Relaxed structures: InHgBi2As2

In InHgBi2As2, every As atom was replaced by P or Sb. Each began in the structure of InHgBi2As2, and the atoms and the lattice relaxed within its symmetry.

InHgBi2As2 (Pm), relaxed in r2SCAN (our DFT code):
{"group": "Pm", "cell": {"a": 5.588, "b": 4.118, "c": 7.155, "beta": 90.73}, "sites": [["As", "1a", 0.6891, 0, 0.3317], ["As", "1b", 0.6813, 0.5, 0.8381], ["Bi", "1a", 0.3798, 0, 0.6673], ["Bi", "1b", 0.3973, 0.5, 0.1637], ["Hg", "1b", 0.0027, 0.5, 0.5003], ["In", "1a", 0.977, 0, 0.9989]]}

InHgBi2As2 (Pm), relaxed in LDA (VASP):
{"group": "Pm", "cell": {"a": 5.391, "b": 4.078, "c": 6.989, "beta": 91.01}, "sites": [["As", "1a", 0.6989, 0, 0.337], ["As", "1b", 0.6939, 0.5, 0.8322], ["Bi", "1a", 0.3695, 0, 0.6651], ["Bi", "1b", 0.3871, 0.5, 0.1653], ["Hg", "1b", 0.9997, 0.5, 0.4988], ["In", "1a", 0.9781, 0, 0.0016]]}

InHgBi2As2 (Pm), relaxed in SOGGA (VASP):
{"group": "Pm", "cell": {"a": 5.456, "b": 4.07, "c": 6.958, "beta": 91.08}, "sites": [["As", "1a", 0.696, 0, 0.3386], ["As", "1b", 0.6936, 0.5, 0.8304], ["Bi", "1a", 0.3709, 0, 0.6662], ["Bi", "1b", 0.3903, 0.5, 0.1642], ["Hg", "1b", 0.9999, 0.5, 0.4973], ["In", "1a", 0.9766, 0, 0.0033]]}

InHgBi2As2 (Pm), relaxed in r2SCAN+SOC (our DFT code):
{"group": "Pm", "cell": {"a": 5.386, "b": 4.17, "c": 7.271, "beta": 90.65}, "sites": [["As", "1a", 0.7065, 0, 0.3351], ["As", "1b", 0.6959, 0.5, 0.8397], ["Bi", "1a", 0.3661, 0, 0.6636], ["Bi", "1b", 0.3956, 0.5, 0.1621], ["Hg", "1b", 0.992, 0.5, 0.4994], ["In", "1a", 0.9711, 0, 0]]}

InHgBi2As2 (Pm), relaxed in HSE12 (our DFT code):
{"group": "Pm", "cell": {"a": 5.748, "b": 4.051, "c": 7.063, "beta": 90.15}, "sites": [["As", "1a", 0.6826, 0, 0.3338], ["As", "1b", 0.6778, 0.5, 0.8359], ["Bi", "1a", 0.3863, 0, 0.6675], ["Bi", "1b", 0.403, 0.5, 0.1646], ["Hg", "1b", 0.003, 0.5, 0.4993], ["In", "1a", 0.9745, 0, 0.9989]]}

InHgBi2P2 (Pm), relaxed in PBEsol (our DFT code):
{"group": "Pm", "cell": {"a": 5.487, "b": 3.952, "c": 6.816, "beta": 90.64}, "sites": [["Bi", "1a", 0.3852, 0, 0.6642], ["Bi", "1b", 0.3999, 0.5, 0.1659], ["Hg", "1b", 0.9893, 0.5, 0.5002], ["In", "1a", 0.9662, 0, 0.0003], ["P", "1a", 0.6951, 0, 0.3353], ["P", "1b", 0.6915, 0.5, 0.834]]}

InHgBi2P2 (Pm), relaxed in SOGGA (VASP):
{"group": "Pm", "cell": {"a": 5.493, "b": 3.904, "c": 6.751, "beta": 90.03}, "sites": [["Bi", "1a", 0.3837, 0, 0.666], ["Bi", "1b", 0.3986, 0.5, 0.168], ["Hg", "1b", 0.9881, 0.5, 0.4998], ["In", "1a", 0.9655, 0, 0.9997], ["P", "1a", 0.697, 0, 0.335], ["P", "1b", 0.6942, 0.5, 0.8315]]}

InHgBi2P2 (Pm), relaxed in r2SCAN+SOC (our DFT code):
{"group": "Pm", "cell": {"a": 5.4, "b": 4.035, "c": 7.038, "beta": 90.44}, "sites": [["Bi", "1a", 0.3719, 0, 0.6658], ["Bi", "1b", 0.4058, 0.5, 0.1642], ["Hg", "1b", 0.9806, 0.5, 0.5007], ["In", "1a", 0.9617, 0, 0.9972], ["P", "1a", 0.7104, 0, 0.3306], ["P", "1b", 0.6967, 0.5, 0.8415]]}

InHgBi2P2 (Pm), relaxed in HSE12 (our DFT code):
{"group": "Pm", "cell": {"a": 5.698, "b": 3.933, "c": 6.847, "beta": 90.09}, "sites": [["Bi", "1a", 0.3939, 0, 0.333], ["Bi", "1b", 0.4101, 0.5, 0.8334], ["Hg", "1b", 0.9933, 0.5, 0.499], ["In", "1a", 0.9628, 0, 0.0036], ["P", "1a", 0.6858, 0, 0.6685], ["P", "1b", 0.6813, 0.5, 0.1625]]}

InHgBi2P2 (Pm), relaxed in HSE06 (our DFT code):
{"group": "Pm", "cell": {"a": 5.705, "b": 3.94, "c": 6.855, "beta": 90.04}, "sites": [["Bi", "1a", 0.3947, 0, 0.3337], ["Bi", "1b", 0.4094, 0.5, 0.8335], ["Hg", "1b", 0.9931, 0.5, 0.4993], ["In", "1a", 0.9631, 0, 0.0027], ["P", "1a", 0.6852, 0, 0.6677], ["P", "1b", 0.6817, 0.5, 0.1631]]}

InHgBi2P2 (Pm), relaxed in LDA (SIESTA):
{"group": "Pm", "cell": {"a": 5.35, "b": 3.96, "c": 6.854, "beta": 90.21}, "sites": [["Bi", "1a", 0.3777, 0, 0.663], ["Bi", "1b", 0.3909, 0.5, 0.1697], ["Hg", "1b", 0.9858, 0.5, 0.5007], ["In", "1a", 0.9695, 0, 0.9988], ["P", "1a", 0.7053, 0, 0.3355], ["P", "1b", 0.698, 0.5, 0.8323]]}

InHgBi2Sb2 (Pm), relaxed in PBEsol (our DFT code):
{"group": "Pm", "cell": {"a": 5.485, "b": 4.327, "c": 7.42, "beta": 90.99}, "sites": [["Bi", "1a", 0.3531, 0, 0.6622], ["Bi", "1b", 0.3703, 0.5, 0.1683], ["Hg", "1b", 0.0099, 0.5, 0.5011], ["In", "1a", 0.0054, 0, 0.9987], ["Sb", "1a", 0.7032, 0, 0.3361], ["Sb", "1b", 0.6852, 0.5, 0.8336]]}

InHgBi2Sb2 (Pm), relaxed in LDA (VASP):
{"group": "Pm", "cell": {"a": 5.366, "b": 4.301, "c": 7.431, "beta": 90.55}, "sites": [["Bi", "1a", 0.3477, 0, 0.6616], ["Bi", "1b", 0.3642, 0.5, 0.1682], ["Hg", "1b", 0.0098, 0.5, 0.5011], ["In", "1a", 0.006, 0, 0.999], ["Sb", "1a", 0.7085, 0, 0.3364], ["Sb", "1b", 0.6909, 0.5, 0.8337]]}

InHgBi2Sb2 (Pm), relaxed in SOGGA (VASP):
{"group": "Pm", "cell": {"a": 5.428, "b": 4.322, "c": 7.345, "beta": 91.15}, "sites": [["Bi", "1a", 0.3505, 0, 0.6613], ["Bi", "1b", 0.3665, 0.5, 0.1699], ["Hg", "1b", 0.0082, 0.5, 0.5018], ["In", "1a", 0.0064, 0, 0.9978], ["Sb", "1a", 0.7078, 0, 0.3357], ["Sb", "1b", 0.6878, 0.5, 0.8334]]}

InHgBi2Sb2 (Pm), relaxed in r2SCAN+SOC (our DFT code):
{"group": "Pm", "cell": {"a": 5.398, "b": 4.395, "c": 7.717, "beta": 90.54}, "sites": [["Bi", "1a", 0.3486, 0, 0.6596], ["Bi", "1b", 0.3746, 0.5, 0.1607], ["Hg", "1b", 0.0032, 0.5, 0.5006], ["In", "1a", 0.9964, 0, 0.0013], ["Sb", "1a", 0.7102, 0, 0.3393], ["Sb", "1b", 0.6943, 0.5, 0.8385]]}

InHgBi2Sb2 (Pm), relaxed in HSE12 (our DFT code):
{"group": "Pm", "cell": {"a": 5.695, "b": 4.321, "c": 7.473, "beta": 90.94}, "sites": [["Bi", "1a", 0.3664, 0, 0.6669], ["Bi", "1b", 0.3825, 0.5, 0.1664], ["Hg", "1b", 0.011, 0.5, 0.5023], ["In", "1a", 0.0026, 0, 0.9966], ["Sb", "1a", 0.6907, 0, 0.3312], ["Sb", "1b", 0.6741, 0.5, 0.8366]]}

InHgBi2Sb2 (Pm), relaxed in HSE06 (our DFT code):
{"group": "Pm", "cell": {"a": 5.689, "b": 4.329, "c": 7.488, "beta": 90.95}, "sites": [["Bi", "1a", 0.3653, 0, 0.6663], ["Bi", "1b", 0.3817, 0.5, 0.1662], ["Hg", "1b", 0.011, 0.5, 0.5018], ["In", "1a", 0.0029, 0, 0.9973], ["Sb", "1a", 0.6914, 0, 0.3321], ["Sb", "1b", 0.6749, 0.5, 0.8364]]}

InHgBi2P2 (Pm), held on the lattice of InHgBi2As2, relaxed in r2SCAN (our DFT code):
{"group": "Pm", "cell": {"a": 5.588, "b": 4.12, "c": 7.153, "beta": 90.76}, "sites": [["Bi", "1a", 0.3937, 0, 0.6701], ["Bi", "1b", 0.4125, 0.5, 0.1649], ["Hg", "1b", 0.9987, 0.5, 0.5016], ["In", "1a", 0.9626, 0, 0.9956], ["P", "1a", 0.6852, 0, 0.3256], ["P", "1b", 0.6745, 0.5, 0.8421]]}

InHgBi2P2 (Pm), held on the lattice of InHgBi2As2, relaxed in PBEsol (our DFT code):
{"group": "Pm", "cell": {"a": 5.485, "b": 4.089, "c": 7.026, "beta": 90.99}, "sites": [["Bi", "1a", 0.3913, 0, 0.6632], ["Bi", "1b", 0.4055, 0.5, 0.1652], ["Hg", "1b", 0.9911, 0.5, 0.5008], ["In", "1a", 0.9645, 0, 0.9993], ["P", "1a", 0.6905, 0, 0.334], ["P", "1b", 0.6843, 0.5, 0.8375]]}

InHgBi2P2 (Pm), held on the lattice of InHgBi2As2, relaxed in SOGGA (VASP):
{"group": "Pm", "cell": {"a": 5.455, "b": 4.068, "c": 6.958, "beta": 91.08}, "sites": [["Bi", "1a", 0.3891, 0, 0.6631], ["Bi", "1b", 0.4038, 0.5, 0.1652], ["Hg", "1b", 0.9891, 0.5, 0.5007], ["In", "1a", 0.9637, 0, 0.0001], ["P", "1a", 0.6933, 0, 0.3349], ["P", "1b", 0.6882, 0.5, 0.8361]]}

InHgBi2P2 (Pm), held on the lattice of InHgBi2As2, relaxed in r2SCAN+SOC (our DFT code):
{"group": "Pm", "cell": {"a": 5.391, "b": 4.168, "c": 7.27, "beta": 90.63}, "sites": [["Bi", "1a", 0.3642, 0, 0.6819], ["Bi", "1b", 0.4215, 0.5, 0.1679], ["Hg", "1b", 0.9786, 0.5, 0.5026], ["In", "1a", 0.9568, 0, 0.9893], ["P", "1a", 0.7197, 0, 0.3141], ["P", "1b", 0.6863, 0.5, 0.8442]]}

InHgBi2P2 (Pm), held on the lattice of InHgBi2As2, relaxed in HSE12 (our DFT code):
{"group": "Pm", "cell": {"a": 5.745, "b": 4.052, "c": 7.068, "beta": 90.15}, "sites": [["Bi", "1a", 0.4049, 0, 0.6667], ["Bi", "1b", 0.4149, 0.5, 0.1654], ["Hg", "1b", 0.999, 0.5, 0.5006], ["In", "1a", 0.9604, 0, 0.997], ["P", "1a", 0.6749, 0, 0.3303], ["P", "1b", 0.6731, 0.5, 0.8399]]}

InHgBi2P2 (Pm), held on the lattice of InHgBi2As2, relaxed in HSE06 (our DFT code):
{"group": "Pm", "cell": {"a": 5.737, "b": 4.062, "c": 7.086, "beta": 90.3}, "sites": [["Bi", "1a", 0.4052, 0, 0.6659], ["Bi", "1b", 0.4138, 0.5, 0.1652], ["Hg", "1b", 0.9983, 0.5, 0.5003], ["In", "1a", 0.9607, 0, 0.9977], ["P", "1a", 0.6752, 0, 0.3311], ["P", "1b", 0.674, 0.5, 0.8399]]}

InHgBi2P2 (Pm), held on the lattice of InHgBi2As2, relaxed in LDA (SIESTA):
{"group": "Pm", "cell": {"a": 5.337, "b": 4.099, "c": 7.065, "beta": 90.54}, "sites": [["Bi", "1a", 0.3812, 0, 0.661], ["Bi", "1b", 0.3959, 0.5, 0.1688], ["Hg", "1b", 0.9862, 0.5, 0.5013], ["In", "1a", 0.9687, 0, 0.9984], ["P", "1a", 0.7028, 0, 0.3354], ["P", "1b", 0.6924, 0.5, 0.8351]]}
